Relaxed structures from a DFT study of C on O's site in Y2O3 (Ia-3)

They can include metastable forms and reference structures, such as a clean host or a free molecule. Learned potentials proposed many of the starting structures, and made any amorphous part.

A periodic cell (CO47Y32, charge -2), relaxed in r2SCAN:
80
Lattice="0 0 -10.6087 0 10.6087 0 10.6087 0 0" pbc="T T T"
Y 2.634 3 -10.603
O 3.831 1.379 -9.581
O 6.787 3.926 -9.552
O 1.486 6.687 -9.582
O 9.115 9.218 -9.583
O 9.56 1.494 -9.236
O 1.028 3.822 -9.233
O 6.345 6.787 -9.228
O 4.275 9.099 -9.243
O 6.683 1.035 -9.127
O 3.927 4.26 -9.111
O 9.22 6.348 -9.106
O 1.387 9.54 -9.13
Y 5.312 2.637 -8.303
Y 10.607 7.957 -8.301
Y 2.304 5.318 -7.971
Y 3.015 10.605 -7.971
Y 8.303 10.594 -7.964
Y 7.615 5.295 -7.946
Y 0.007 2.639 -7.607
Y 5.305 7.95 -7.611
O 1.39 1.039 -6.929
O 9.235 4.264 -6.78
O 3.934 6.339 -6.807
O 6.679 9.548 -6.814
O 4.323 1.432 -6.727
O 6.358 3.802 -6.676
O 1.044 6.797 -6.682
O 9.524 9.075 -6.728
O 9.069 1.376 -6.407
O 1.511 3.964 -6.411
O 6.801 6.673 -6.354
O 3.816 9.21 -6.352
Y 0.044 0.056 -5.292
Y 2.636 2.333 -5.322
Y 7.992 2.987 -5.284
Y 0.027 5.25 -5.269
Y 5.311 5.296 -5.302
Y 2.646 7.603 -5.303
Y 7.98 8.297 -5.317
Y 5.312 10.605 -5.31
O 6.826 1.373 -4.262
O 3.857 3.941 -4.267
O 9.13 6.686 -4.275
O 1.492 9.175 -4.274
C 1.024 1.578 -3.973
O 9.483 3.896 -3.881
O 4.262 6.793 -3.928
O 6.352 9.1 -3.931
O 4.01 1.017 -3.814
O 6.673 4.269 -3.808
O 1.387 6.326 -3.808
O 9.21 9.527 -3.82
Y 5.308 2.64 -3.009
Y 0.007 7.972 -3.016
Y 2.273 0.08 -2.718
Y 2.989 5.26 -2.664
Y 7.639 10.605 -2.664
Y 8.289 5.326 -2.649
Y 0.011 2.648 -2.315
Y 5.292 7.964 -2.312
O 9.195 1.032 -1.452
O 6.659 6.36 -1.482
O 3.948 9.548 -1.48
O 6.346 1.491 -1.383
O 4.269 3.796 -1.374
O 1.385 4.306 -1.446
O 9.555 6.816 -1.377
O 1.031 9.114 -1.386
O 9.046 3.98 -0.995
O 3.801 6.665 -1.049
O 6.81 9.228 -1.048
O 1.483 1.383 -0.945
Y 0.005 0.003 -0.011
Y 7.96 2.305 -0.001
Y 5.297 5.299 -0.002
Y 10.593 5.304 -0.002
Y 7.954 7.609 0.001
Y 2.645 8.311 -0.031
Y 5.303 10.604 -0.022

A periodic cell (CO47Y32, atomic moments summing to 1.3 μB), relaxed in r2SCAN:
80
Lattice="0 0 -10.6087 0 10.6087 0 10.6087 0 0" pbc="T T T"
Y 7.942 2.295 -10.596
Y 10.608 5.323 -10.592
O 3.807 1.377 -9.581
O 6.794 3.925 -9.563
O 1.492 6.69 -9.567
O 9.117 9.228 -9.579
O 9.567 1.49 -9.229
O 1.036 3.812 -9.231
O 6.348 6.788 -9.235
O 4.261 9.107 -9.245
O 6.678 1.035 -9.127
O 3.925 4.261 -9.123
O 9.225 6.352 -9.109
O 1.378 9.562 -9.119
Y 5.311 2.653 -8.317
Y 10.608 7.949 -8.308
Y 2.312 5.313 -7.966
Y 7.618 5.294 -7.953
Y 3.006 10.599 -7.966
Y 8.288 10.598 -7.972
Y 0.01 2.639 -7.608
Y 5.305 7.947 -7.623
O 1.399 1.041 -6.801
O 9.241 4.247 -6.785
O 3.932 6.342 -6.799
O 6.68 9.548 -6.806
O 4.318 1.456 -6.722
O 6.356 3.799 -6.681
O 1.044 6.8 -6.682
O 9.534 9.079 -6.707
O 9.108 1.352 -6.374
O 1.518 3.942 -6.378
O 6.8 6.672 -6.359
O 3.815 9.219 -6.357
Y 2.761 2.38 -5.387
Y 10.578 10.534 -5.362
Y 7.975 2.977 -5.295
Y 0.019 5.284 -5.291
Y 5.326 5.308 -5.304
Y 2.661 7.607 -5.308
Y 7.946 8.279 -5.306
Y 5.314 10.592 -5.309
O 6.806 1.368 -4.259
O 3.852 3.944 -4.27
O 9.122 6.669 -4.268
O 1.5 9.243 -4.271
C 0.962 1.623 -3.99
O 9.552 3.827 -3.899
O 4.265 6.795 -3.928
O 6.348 9.102 -3.928
O 3.942 1.043 -3.835
O 6.694 4.255 -3.812
O 1.385 6.351 -3.812
O 9.217 9.524 -3.827
Y 5.315 2.646 -2.999
Y 0.003 7.955 -2.999
Y 2.326 0.001 -2.657
Y 2.992 5.291 -2.656
Y 8.293 5.32 -2.656
Y 7.627 10.604 -2.659
Y 5.3 7.953 -2.313
Y 10.547 2.705 -2.223
O 1.372 4.302 -1.456
O 6.675 6.351 -1.498
O 3.917 9.569 -1.507
O 9.197 1.041 -1.448
O 6.34 1.488 -1.381
O 4.259 3.807 -1.384
O 9.559 6.808 -1.377
O 1.048 9.118 -1.385
O 1.485 1.39 -1.07
O 9.085 3.949 -1.014
O 3.807 6.679 -1.048
O 6.791 9.229 -1.049
Y 5.3 0 -0.013
Y 2.648 3.004 -0.003
Y 5.303 5.303 -0.006
Y 7.949 7.613 -0.001
Y 2.647 8.3 -0.009
Y 10.606 10.607 -0.006

A periodic cell (CO47Y32, charge +2, atomic moments summing to 1.3 μB), relaxed in r2SCAN:
80
Lattice="0 0 -10.6087 0 10.6087 0 10.6087 0 0" pbc="T T T"
Y 7.917 2.294 -10.594
Y 2.686 3.011 -10.593
Y 5.3 5.31 -10.599
Y 0.006 5.35 -10.578
Y 7.945 7.636 -10.579
Y 2.661 8.28 -10.581
Y 5.309 10.603 -10.597
Y 10.6 10.565 -10.578
O 3.806 1.377 -9.575
O 6.802 3.93 -9.568
O 1.485 6.693 -9.562
O 9.121 9.223 -9.563
O 9.571 1.497 -9.248
O 1.033 3.81 -9.247
O 6.346 6.795 -9.225
O 4.263 9.112 -9.227
O 6.673 1.042 -9.127
O 3.932 4.266 -9.127
O 9.231 6.349 -9.094
O 1.377 9.566 -9.1
Y 5.301 2.652 -8.322
Y 10.606 7.962 -8.304
Y 2.342 5.329 -7.985
Y 7.615 5.309 -7.953
Y 2.998 10.606 -7.958
Y 8.261 10.586 -7.982
Y 0.002 2.647 -7.612
Y 5.305 7.957 -7.611
O 1.391 1.039 -6.763
O 3.933 6.356 -6.774
O 6.668 9.561 -6.774
O 4.279 1.504 -6.696
O 6.33 3.798 -6.691
O 9.225 4.249 -6.743
O 1.055 6.831 -6.68
O 9.543 9.093 -6.685
O 9.056 1.34 -6.42
O 1.535 3.982 -6.417
O 6.804 6.677 -6.347
O 3.802 9.236 -6.347
Y 2.723 2.399 -5.405
Y 7.875 2.925 -5.398
Y 0.06 5.377 -5.391
Y 10.542 10.552 -5.39
Y 5.325 5.329 -5.299
Y 2.674 7.64 -5.294
Y 7.932 8.279 -5.297
Y 5.276 10.591 -5.299
C 0.277 2.331 -4.369
O 6.752 1.36 -4.269
O 3.853 3.951 -4.272
O 1.486 9.335 -4.25
O 9.119 6.586 -4.25
O 10.004 3.315 -4.137
O 4.269 6.81 -3.918
O 6.335 9.108 -3.919
O 3.79 1.099 -3.833
O 6.805 4.213 -3.829
O 1.377 6.367 -3.826
O 9.225 9.54 -3.825
Y 5.301 2.653 -2.999
Y 10.606 7.959 -2.985
Y 7.608 10.599 -2.652
Y 2.999 5.317 -2.649
Y 8.234 5.383 -2.584
Y 2.378 10.527 -2.58
Y 5.305 7.957 -2.298
Y 10.603 2.655 -1.996
O 6.679 6.356 -1.492
O 3.933 9.556 -1.491
O 9.218 1.018 -1.447
O 6.332 1.483 -1.389
O 4.269 3.822 -1.388
O 1.385 4.29 -1.449
O 9.543 6.825 -1.363
O 1.061 9.089 -1.364
O 1.515 1.359 -1.092
O 9.086 3.95 -1.082
O 3.814 6.683 -1.036
O 6.795 9.232 -1.039

A periodic cell (CO47Y32, charge +4), relaxed in r2SCAN:
80
Lattice="0 0 -10.6087 0 10.6087 0 10.6087 0 0" pbc="T T T"
Y 0.02 5.328 -10.556
Y 5.315 5.333 -10.601
Y 7.976 7.622 -10.598
Y 2.693 8.277 -10.577
Y 5.301 0.007 -10.546
Y 7.901 2.392 -10.543
Y 0.115 10.591 -10.514
O 3.798 1.388 -9.58
O 6.828 3.951 -9.572
O 1.495 6.707 -9.559
O 9.162 9.268 -9.586
O 9.577 1.52 -9.329
O 1.068 3.814 -9.236
O 6.364 6.814 -9.234
O 4.257 9.14 -9.221
O 6.693 1.085 -9.116
O 3.94 4.278 -9.124
O 9.242 6.359 -9.103
O 1.382 9.61 -9.064
Y 5.322 2.702 -8.319
Y 0.004 7.934 -8.305
Y 3.029 0.013 -7.964
Y 8.282 0.014 -7.991
Y 2.338 5.338 -7.966
Y 7.625 5.321 -7.956
Y 0.011 2.7 -7.625
Y 5.295 7.954 -7.642
O 9.238 4.259 -6.801
O 3.948 6.36 -6.79
O 6.673 9.576 -6.815
O 1.444 1.111 -6.684
O 4.328 1.514 -6.73
O 6.362 3.824 -6.683
O 1.064 6.84 -6.684
O 9.546 9.089 -6.651
O 9.171 1.342 -6.365
O 1.497 3.965 -6.358
O 6.824 6.705 -6.362
O 3.799 9.254 -6.356
Y 2.864 2.457 -5.485
Y 0.083 10.509 -5.528
Y 0.008 5.357 -5.352
Y 7.889 8.252 -5.374
Y 5.281 10.602 -5.355
Y 7.965 2.981 -5.322
Y 5.349 5.343 -5.305
Y 2.687 7.622 -5.317
O 6.714 1.381 -4.268
O 3.864 3.984 -4.276
O 9.152 6.811 -4.218
O 1.471 9.28 -4.247
O 9.665 3.809 -3.963
O 3.748 1.141 -3.882
O 4.291 6.831 -3.928
O 6.376 9.112 -3.943
O 6.736 4.261 -3.822
O 1.409 6.344 -3.812
O 9.375 9.902 -3.533
C 9.954 0.384 -3.072
Y 5.293 2.722 -3.009
Y 0.117 7.847 -2.927
Y 3.053 5.348 -2.652
Y 8.312 5.335 -2.665
Y 2.398 10.526 -2.595
Y 7.29 10.604 -2.632
Y 0.071 2.878 -2.282
Y 5.321 7.908 -2.288
O 9.413 0.826 -1.97
O 1.415 4.347 -1.482
O 6.722 6.342 -1.491
O 3.971 9.579 -1.498
O 6.385 1.526 -1.364
O 4.281 3.838 -1.385
O 9.595 6.77 -1.364
O 1.08 9.115 -1.337
O 1.479 1.425 -1.2
O 9.174 3.841 -1.087
O 3.841 6.708 -1.032
O 6.77 9.233 -1.014
Y 2.686 3.022 -0.005

A periodic cell (CO47Y32, charge -1, atomic moments summing to 0.7 μB), relaxed in r2SCAN:
80
Lattice="0 0 -10.6087 0 10.6087 0 10.6087 0 0" pbc="T T T"
Y 7.944 2.304 -10.601
Y 2.643 3.006 -10.604
Y 10.596 5.322 -10.597
O 3.818 1.379 -9.579
O 6.784 3.928 -9.555
O 1.49 6.691 -9.57
O 9.113 9.226 -9.577
O 4.266 9.103 -9.251
O 9.557 1.493 -9.231
O 1.031 3.821 -9.231
O 6.344 6.789 -9.234
O 6.678 1.032 -9.126
O 3.925 4.261 -9.116
O 9.221 6.356 -9.105
O 1.382 9.551 -9.127
Y 5.312 2.644 -8.309
Y 10.607 7.955 -8.302
Y 2.305 5.312 -7.965
Y 7.616 5.297 -7.952
Y 3.01 10.601 -7.973
Y 8.3 10.598 -7.962
Y 0.005 2.642 -7.617
Y 5.305 7.951 -7.619
O 1.393 1.049 -6.883
O 9.235 4.256 -6.786
O 3.934 6.338 -6.806
O 6.683 9.549 -6.81
O 4.32 1.442 -6.721
O 6.359 3.799 -6.679
O 1.043 6.791 -6.681
O 9.537 9.08 -6.713
O 9.11 1.365 -6.374
O 1.506 3.941 -6.385
O 6.8 6.674 -6.36
O 3.813 9.212 -6.357
Y 2.704 2.342 -5.357
Y 7.984 2.983 -5.29
Y 0.02 5.264 -5.279
Y 5.32 5.301 -5.304
Y 2.653 7.597 -5.305
Y 7.967 8.286 -5.313
Y 0.032 10.594 -5.325
Y 5.314 10.595 -5.309
O 6.818 1.369 -4.264
O 3.862 3.937 -4.275
O 9.125 6.673 -4.271
O 1.492 9.184 -4.276
C 1.025 1.591 -3.954
O 9.525 3.846 -3.89
O 4.263 6.789 -3.929
O 6.353 9.101 -3.932
O 3.986 1.032 -3.822
O 6.688 4.261 -3.812
O 1.385 6.327 -3.811
O 9.219 9.527 -3.826
Y 5.314 2.644 -3.004
Y 0.006 7.959 -3.009
Y 2.286 0.056 -2.711
Y 2.99 5.266 -2.665
Y 8.29 5.319 -2.65
Y 7.637 10.606 -2.664
Y 5.289 7.962 -2.318
Y 10.588 2.687 -2.235
O 6.664 6.359 -1.494
O 3.916 9.569 -1.511
O 9.192 1.038 -1.443
O 6.343 1.489 -1.383
O 4.264 3.801 -1.379
O 1.38 4.313 -1.437
O 9.556 6.816 -1.377
O 1.034 9.122 -1.39
O 3.801 6.674 -1.054
O 6.794 9.23 -1.053
O 1.479 1.392 -1.002
O 9.054 3.977 -0.996
Y -0.001 -0.001 -0.01
Y 5.296 0 -0.024
Y 5.298 5.305 -0.006
Y 7.948 7.615 -0.002
Y 2.642 8.309 -0.028

A periodic cell (CO47Y32, charge +1, atomic moments summing to 0.6 μB), relaxed in r2SCAN:
80
Lattice="0 0 -10.6087 0 10.6087 0 10.6087 0 0" pbc="T T T"
Y 7.943 2.29 -10.592
Y 2.682 3.004 -10.588
Y 0.007 5.325 -10.571
Y 7.968 7.606 -10.601
Y 2.663 8.277 -10.588
Y 0.009 10.577 -10.586
Y 5.302 10.605 -10.604
O 3.807 1.373 -9.561
O 6.813 3.919 -9.554
O 1.486 6.696 -9.565
O 9.148 9.2 -9.596
O 9.587 1.487 -9.253
O 1.042 3.798 -9.23
O 6.358 6.788 -9.232
O 4.264 9.111 -9.227
O 6.659 1.038 -9.139
O 3.952 4.264 -9.132
O 9.239 6.348 -9.09
O 1.39 9.563 -9.102
Y 5.307 2.65 -8.298
Y 0.006 7.968 -8.286
Y 2.356 5.332 -7.994
Y 8.242 10.552 -8.023
Y 2.994 0.001 -7.943
Y 7.626 5.299 -7.944
Y -0.001 2.632 -7.555
Y 5.305 7.949 -7.614
O 9.246 4.26 -6.752
O 3.937 6.363 -6.774
O 6.658 9.546 -6.785
O 1.383 1.009 -6.748
O 4.252 1.52 -6.671
O 6.357 3.794 -6.676
O 1.062 6.823 -6.674
O 9.546 9.118 -6.677
O 8.927 1.31 -6.517
O 1.598 4.002 -6.44
O 6.804 6.672 -6.347
O 3.812 9.237 -6.344
Y 2.644 2.386 -5.353
Y 7.95 2.925 -5.362
Y 0.085 5.329 -5.367
Y 10.474 0.072 -5.348
Y 5.325 5.308 -5.297
Y 2.664 7.651 -5.291
Y 7.945 8.284 -5.302
Y 5.285 10.605 -5.3
C 0.079 2.454 -4.483
O 6.769 1.363 -4.261
O 3.835 3.941 -4.266
O 9.137 6.604 -4.271
O 1.461 9.351 -4.264
O 9.836 3.505 -3.995
O 4.27 6.806 -3.919
O 6.335 9.11 -3.92
O 3.812 1.082 -3.825
O 6.771 4.223 -3.82
O 1.392 6.37 -3.819
O 9.204 9.547 -3.814
Y 5.303 2.651 -3.007
Y -0.001 7.966 -3.008
Y 3.005 5.311 -2.645
Y 8.289 5.328 -2.62
Y 2.375 10.519 -2.595
Y 7.603 10.604 -2.643
Y 5.322 7.941 -2.302
Y 0.017 2.65 -2.062
O 9.226 1.012 -1.454
O 6.712 6.332 -1.514
O 3.941 9.543 -1.496
O 6.334 1.485 -1.385
O 4.275 3.813 -1.385
O 1.4 4.292 -1.439
O 9.567 6.804 -1.381
O 1.067 9.08 -1.371
O 1.54 1.349 -1.099
O 9.09 3.946 -1.051
O 3.836 6.674 -1.029
O 6.798 9.219 -1.031
Y 5.33 5.29 -0.002

A periodic cell (CO47Y32, charge +3, atomic moments summing to 0.6 μB), relaxed in r2SCAN:
80
Lattice="0 0 -10.6087 0 10.6087 0 10.6087 0 0" pbc="T T T"
Y 5.293 0.021 -10.583
Y 7.92 2.368 -10.568
Y 0.024 5.332 -10.578
Y 2.701 8.273 -10.573
Y 0.088 10.586 -10.565
O 3.805 1.399 -9.569
O 6.839 3.94 -9.583
O 1.498 6.699 -9.555
O 9.15 9.26 -9.579
O 9.582 1.512 -9.321
O 1.064 3.82 -9.235
O 6.364 6.811 -9.241
O 4.271 9.157 -9.222
O 6.695 1.079 -9.132
O 3.949 4.282 -9.123
O 9.243 6.362 -9.116
O 1.382 9.61 -9.073
Y 5.329 2.693 -8.326
Y 0.007 7.947 -8.307
Y 3.018 0.015 -7.964
Y 8.281 0.015 -7.994
Y 2.335 5.333 -7.968
Y 7.63 5.322 -7.965
Y 0.006 2.693 -7.627
Y 5.302 7.966 -7.644
O 9.238 4.263 -6.801
O 3.953 6.363 -6.801
O 6.67 9.586 -6.807
O 1.428 1.11 -6.667
O 4.321 1.521 -6.722
O 6.362 3.831 -6.689
O 1.06 6.831 -6.691
O 9.549 9.104 -6.648
O 9.148 1.36 -6.381
O 1.495 3.962 -6.357
O 6.829 6.712 -6.365
O 3.804 9.251 -6.365
Y 2.847 2.445 -5.474
Y 0.036 10.543 -5.463
Y 7.901 8.269 -5.365
Y 7.963 2.986 -5.318
Y 5.346 5.347 -5.307
Y 0.007 5.36 -5.343
Y 2.677 7.623 -5.319
Y 5.269 10.6 -5.334
O 6.707 1.389 -4.281
O 3.855 3.986 -4.282
O 1.491 9.257 -4.282
O 9.14 6.795 -4.232
O 9.65 3.818 -3.956
O 3.726 1.135 -3.868
O 4.29 6.833 -3.932
O 6.387 9.123 -3.942
O 6.723 4.263 -3.822
O 1.399 6.355 -3.815
O 9.409 9.884 -3.542
Y 5.284 2.707 -3.012
C 10.156 0.306 -2.937
Y 0.088 7.899 -2.942
Y 7.391 0.015 -2.656
Y 8.313 5.335 -2.669
Y 3.037 5.352 -2.655
Y 2.307 10.525 -2.596
Y 0.031 2.818 -2.281
Y 5.316 7.939 -2.296
O 9.412 0.84 -1.878
O 1.403 4.321 -1.502
O 6.716 6.354 -1.502
O 3.946 9.585 -1.502
O 6.392 1.529 -1.385
O 4.277 3.837 -1.392
O 9.584 6.778 -1.375
O 1.106 9.039 -1.301
O 1.5 1.427 -1.13
O 9.164 3.858 -1.082
O 3.848 6.701 -1.037
O 6.776 9.25 -1.033
Y 2.678 3.023 -0.008
Y 5.322 5.326 -0.007
Y 7.972 7.632 -0.003

A periodic cell (CO95Y64, charge -2), relaxed in r2SCAN:
160
Lattice="-10.6087 -10.6087 0 -10.6087 0 -10.6087 0 -10.6087 -10.6087" pbc="T T T"
O -12.084 -11.98 -20.204
O -14.878 -14.41 -19.834
O -17.297 -16.956 -19.726
Y -13.61 -15.906 -18.565
Y -12.912 -10.613 -18.57
Y -15.915 -13.249 -18.216
Y -10.594 -7.964 -18.213
O -9.222 -9.572 -17.54
O -17.288 -14.858 -17.409
O -14.551 -11.638 -17.408
O -16.892 -19.787 -17.334
O -14.865 -17.406 -17.292
O -11.698 -12.141 -17.334
O -19.698 -17.246 -17.023
O -14.419 -14.529 -16.964
O -12.153 -9.225 -17.018
Y -13.254 -18.216 -15.914
Y -15.906 -15.909 -15.912
Y -18.564 -13.609 -15.909
Y -13.248 -12.908 -15.922
Y -15.907 -10.605 -15.906
Y -10.568 -10.545 -15.893
Y -7.965 -8.272 -15.928
Y -10.574 -5.364 -15.866
O -14.38 -19.842 -14.878
O -17.346 -17.271 -14.871
O -12.102 -14.546 -14.881
O -9.118 -12.038 -14.873
O -14.423 -9.227 -14.858
C -9.583 -9.014 -14.578
O -11.636 -17.411 -14.538
O -16.951 -14.419 -14.535
O -14.884 -12.098 -14.537
O -11.747 -6.698 -14.475
O -14.508 -16.95 -14.429
O -19.823 -14.865 -14.408
O -9.231 -14.893 -14.419
O -12.017 -11.693 -14.421
O -6.586 -9.595 -14.414
Y -15.905 -18.573 -13.619
Y -10.601 -13.237 -13.615
Y -18.224 -15.958 -13.266
Y -12.903 -15.91 -13.267
Y -13.58 -10.604 -13.264
Y -2.989 -10.607 -13.263
Y -8.338 -10.516 -13.317
Y -12.936 -5.276 -13.244
Y -10.603 -18.566 -12.917
Y -15.91 -13.268 -12.921
Y -5.32 -13.237 -12.909
Y -10.602 -7.95 -12.913
O -11.973 -20.176 -12.11
O -9.227 -16.958 -12.108
O -14.528 -14.878 -12.104
O -17.286 -11.657 -12.11
O -6.668 -11.65 -12.077
O -11.655 -14.421 -11.988
O -20.16 -12.1 -11.995
O -9.591 -12.098 -11.979
O -12.033 -9.568 -12.042
O -14.885 -9.112 -11.982
O -4.242 -9.111 -11.99
O -6.333 -6.816 -11.979
O -9.221 -6.291 -12.038
O -11.655 -3.779 -11.979
O -12.096 -17.293 -11.658
O -17.394 -14.55 -11.656
O -14.411 -11.995 -11.656
O -6.817 -14.53 -11.647
O -3.805 -11.972 -11.646
O -12.171 -6.617 -11.588
O -9.13 -9.221 -11.532
Y -7.957 -18.218 -10.606
Y -10.603 -15.907 -10.615
Y -5.312 -15.901 -10.604
Y -13.256 -13.61 -10.605
Y -18.558 -12.931 -10.615
Y -7.969 -12.882 -10.63
Y -21.2 -10.607 -10.604
Y -15.902 -10.614 -10.616
Y -10.615 -10.598 -10.615
Y -5.313 -10.596 -10.618
Y -13.264 -8.29 -10.603
Y -2.641 -8.306 -10.61
Y -7.969 -7.603 -10.598
Y -10.623 -5.3 -10.598
Y -5.298 -5.315 -10.611
Y -13.264 -2.984 -10.604
O -9.126 -14.517 -9.579
O -17.398 -9.233 -9.592
O -14.441 -6.671 -9.552
O -3.795 -6.686 -9.557
O -9.106 -3.929 -9.56
O -12.114 -11.997 -9.546
O -6.781 -9.218 -9.546
O -9.573 -17.398 -9.252
O -1.032 -9.111 -9.251
O -14.859 -14.434 -9.226
O -16.935 -12.125 -9.247
O -6.349 -12.089 -9.223
O -11.663 -9.106 -9.207
O -9.571 -6.785 -9.205
O -11.981 -14.879 -9.113
O -9.232 -11.65 -9.097
O -14.533 -9.571 -9.115
O -3.922 -9.561 -9.122
O -6.668 -6.34 -9.101
O -11.997 -4.243 -9.1
O -9.213 -1.065 -9.14
Y -10.605 -13.261 -8.293
Y -15.914 -7.963 -8.303
Y -5.291 -7.957 -8.293
Y -10.608 -2.643 -8.3
Y -8.302 -15.894 -7.969
Y -18.202 -10.613 -7.964
Y -12.913 -10.608 -7.954
Y -7.609 -10.602 -7.958
Y -8.298 -5.302 -7.953
Y -2.98 -5.315 -7.937
Y -10.607 -7.955 -7.608
Y -5.296 -2.662 -7.609
O -14.516 -11.675 -6.806
O -9.226 -9.561 -6.793
O -11.985 -6.344 -6.803
O -1.366 -6.34 -6.765
O -6.672 -4.274 -6.797
O -9.567 -14.41 -6.67
O -11.639 -12.092 -6.676
O -6.345 -9.107 -6.674
O -4.246 -6.804 -6.667
O -9.559 -3.815 -6.685
O -6.783 -1.401 -6.353
O -6.804 -11.978 -6.34
O -12.093 -9.229 -6.34
O -9.111 -6.683 -6.339
O -3.802 -3.934 -6.338
Y -13.244 -12.921 -5.301
Y -15.906 -10.611 -5.308
Y -10.604 -10.606 -5.302
Y -7.954 -8.3 -5.302
Y -2.614 -7.621 -5.271
Y -10.605 -5.298 -5.305
Y -5.298 -5.312 -5.297
Y -7.957 -2.996 -5.297
O -9.107 -11.982 -4.264
O -6.805 -6.685 -4.26
O -1.471 -3.903 -4.258
O -9.561 -9.115 -3.925
O -6.344 -3.812 -3.92
O -4.237 -1.508 -3.921
O -11.972 -11.642 -3.808
O -6.685 -9.562 -3.808
O -3.957 -6.336 -3.788
Y -10.6 -13.263 -2.999
Y -5.303 -7.955 -2.99
Y -8.296 -10.612 -2.653
Y -7.611 -5.3 -2.652
O -3.953 -4.23 -1.475
O -6.348 -6.789 -1.375
O -9.104 -9.228 -1.052

A periodic cell (CO95Y64, atomic moments summing to 1.3 μB), relaxed in r2SCAN:
160
Lattice="-10.6087 -10.6087 0 -10.6087 0 -10.6087 0 -10.6087 -10.6087" pbc="T T T"
O -12.097 -11.984 -20.185
O -14.872 -14.416 -19.84
O -17.289 -16.955 -19.725
Y -13.605 -15.912 -18.566
Y -12.932 -10.613 -18.582
Y -15.917 -13.256 -18.225
Y -10.594 -7.968 -18.214
O -17.286 -14.867 -17.404
O -14.544 -11.65 -17.407
O -9.205 -9.568 -17.408
O -16.891 -19.76 -17.327
O -14.872 -17.403 -17.29
O -11.688 -12.136 -17.313
O -19.695 -17.274 -16.988
O -14.419 -14.532 -16.965
O -12.107 -9.253 -16.98
Y -10.639 -10.682 -15.974
Y -7.838 -8.224 -15.998
Y -13.256 -18.219 -15.912
Y -15.892 -15.893 -15.904
Y -10.606 -15.907 -15.911
Y -18.561 -13.605 -15.911
Y -13.279 -12.928 -15.908
Y -15.913 -10.608 -15.909
Y -10.585 -5.326 -15.895
O -14.407 -19.842 -14.868
O -17.358 -17.269 -14.874
O -12.102 -14.541 -14.869
O -9.104 -11.966 -14.877
O -14.416 -9.233 -14.866
C -9.645 -8.981 -14.595
O -11.642 -17.407 -14.536
O -16.954 -14.415 -14.528
O -14.877 -12.102 -14.531
O -11.665 -6.777 -14.497
O -14.518 -16.955 -14.417
O -19.828 -14.871 -14.416
O -9.224 -14.861 -14.419
O -11.999 -11.685 -14.434
O -6.662 -9.564 -14.44
Y -15.898 -18.565 -13.603
Y -10.604 -13.256 -13.604
Y -18.22 -15.923 -13.258
Y -12.906 -15.915 -13.257
Y -13.589 -10.607 -13.263
Y -8.278 -10.602 -13.257
Y -2.988 -10.611 -13.259
Y -12.926 -5.283 -13.261
Y -10.603 -18.566 -12.917
Y -15.91 -13.262 -12.912
Y -5.305 -13.258 -12.918
Y -10.67 -7.9 -12.819
O -11.981 -20.175 -12.102
O -9.226 -16.955 -12.104
O -14.528 -14.872 -12.1
O -17.288 -11.655 -12.1
O -6.686 -11.641 -12.109
O -12.017 -9.564 -12.05
O -9.232 -6.308 -12.057
O -11.645 -14.415 -11.985
O -20.167 -12.103 -11.985
O -9.559 -12.093 -11.99
O -14.875 -9.12 -11.984
O -4.253 -9.114 -11.987
O -6.345 -6.803 -11.986
O -11.653 -3.799 -11.984
O -12.095 -17.292 -11.65
O -6.8 -14.528 -11.652
O -14.409 -11.99 -11.653
O -9.121 -9.216 -11.666
O -17.401 -14.541 -11.649
O -3.816 -11.982 -11.649
O -12.131 -6.656 -11.616
Y -7.954 -18.221 -10.609
Y -15.904 -15.916 -10.607
Y -10.605 -15.914 -10.609
Y -5.306 -15.908 -10.61
Y -13.256 -13.61 -10.603
Y -18.558 -12.919 -10.608
Y -7.96 -12.91 -10.61
Y -21.209 -10.606 -10.609
Y -15.909 -10.616 -10.613
Y -10.609 -10.61 -10.608
Y -5.305 -10.599 -10.611
Y -13.275 -8.311 -10.589
Y -2.644 -8.3 -10.61
Y -7.956 -7.602 -10.604
Y -10.608 -5.282 -10.588
Y -13.264 -2.99 -10.608
O -9.117 -14.526 -9.572
O -12.097 -11.991 -9.562
O -17.401 -9.234 -9.572
O -6.799 -9.226 -9.567
O -14.424 -6.677 -9.564
O -3.803 -6.686 -9.561
O -9.109 -3.922 -9.556
O -9.565 -17.406 -9.234
O -14.86 -14.43 -9.226
O -16.944 -12.113 -9.232
O -6.348 -12.096 -9.236
O -11.645 -9.116 -9.221
O -1.039 -9.115 -9.232
O -9.565 -6.792 -9.221
O -11.98 -14.875 -9.11
O -9.228 -11.649 -9.113
O -14.528 -9.575 -9.115
O -3.93 -9.563 -9.122
O -6.677 -6.344 -9.112
O -11.99 -4.249 -9.108
O -9.224 -1.044 -9.113
Y -10.605 -13.261 -8.296
Y -15.899 -7.956 -8.316
Y -5.3 -7.954 -8.297
Y -10.605 -2.654 -8.307
Y -8.297 -15.897 -7.969
Y -18.203 -10.621 -7.958
Y -12.907 -10.612 -7.95
Y -7.612 -10.603 -7.956
Y -8.295 -5.304 -7.949
Y -2.981 -5.316 -7.948
Y -10.605 -7.955 -7.608
Y -5.292 -2.663 -7.61
O -14.519 -11.667 -6.799
O -9.226 -9.563 -6.794
O -1.361 -6.361 -6.779
O -11.984 -6.344 -6.797
O -6.674 -4.267 -6.793
O -9.565 -14.42 -6.677
O -11.641 -12.101 -6.68
O -6.345 -9.113 -6.682
O -4.244 -6.81 -6.675
O -9.558 -3.801 -6.679
O -6.8 -11.984 -6.35
O -12.096 -9.23 -6.342
O -9.111 -6.679 -6.341
O -3.799 -3.936 -6.344
O -6.782 -1.389 -6.347
Y -13.246 -12.924 -5.305
Y -15.894 -10.623 -5.304
Y -10.602 -10.609 -5.301
Y -7.953 -8.301 -5.301
Y -2.63 -7.628 -5.289
Y -5.293 -5.313 -5.303
Y -7.943 -2.996 -5.303
O -9.109 -11.987 -4.259
O -6.793 -6.683 -4.26
O -1.478 -3.928 -4.263
O -9.56 -9.117 -3.924
O -6.338 -3.814 -3.926
O -4.247 -1.504 -3.924
O -11.979 -11.654 -3.809
O -6.68 -9.564 -3.809
O -3.921 -6.35 -3.807
Y -10.6 -13.262 -2.996
Y -5.299 -7.958 -2.993
Y -8.294 -10.61 -2.651
Y -7.608 -5.303 -2.652
O -3.932 -4.25 -1.494
O -6.344 -6.794 -1.378
O -9.11 -9.23 -1.045
